Computed properties of LuSc3B8 (P6/mmm)

This crystal was modelled from ScB2 (P6/mmm) by replacing 25% of the Sc by Lu in an ordered pattern.

The geometry is from r2SCAN (500 eV cutoff) under symmetry constraints. Values from the hybrid HSE06, PBEsol and the machine-learned potential PET-OMat-S follow a separate relaxation.

Computing times, on virtual CPUs of a shared AMD EPYC server
Method | k-points | One run
r2SCAN | 9×6×6 | 25 s on 1 CPU
PBEsol | 9×6×6 | 17 s on 1 CPU
r2SCAN+SOC | 9×6×6 | 65 s on 1 CPU
HSE06 | 9×6×6 | 37 s on 6 CPUs
HISS | 9×6×6 | 36 s on 6 CPUs
PET-OMat-S | n/a | under 1 s on 1 CPU
One run is the wall time to compute the 12-atom cell from scratch, at fixed geometry with those k-points, plus any analysis of its bands, orbitals and charges, which differs between methods.

HSE06 tends to make a metal's bands too wide and its moments too large, so a GGA is often nearer to measurement. The density of states is a broadened average over interpolated bands, and can be 20% or more from the value at the Fermi level itself.

Hexagonal, P6/mmm (No. 191), with a = 6.330 Å, c = 3.571 Å
B 6m (0.1686, 0.3372, 1/2), 2d (1/3, 2/3, 1/2)
Lu 1a (0, 0, 0)
Sc 3f (0, 1/2, 0)

Property | r2SCAN | HSE06 | PBEsol | PET-OMat-S
Formation energy (eV/atom) | −0.876 | −0.857 | −0.854 | −0.785
Volume per atom (Å³) | 10.32 | 10.29 | 10.09 | 10.37
Bulk modulus (GPa) | n/a | 196 | 197 | 174
Density of states within 0.4 eV of E_F (states/eV per atom) | 0.27 | 0.22 | 0.29 | n/a
Shear modulus (GPa) | n/a | 206 | 198 | 187
Debye temperature from elasticity (K) | n/a | 931 | 910 | 887

It has no band gap in r2SCAN, and the states at the Fermi level are mainly Sc d and B p. It has none in HSE06 or HISS either.

At 0 K, r2SCAN finds no imaginary vibration at the zone centre. Its r2SCAN energy of mixing from ScB2 and LuB2 in the P6/mmm structure is +6 meV/atom.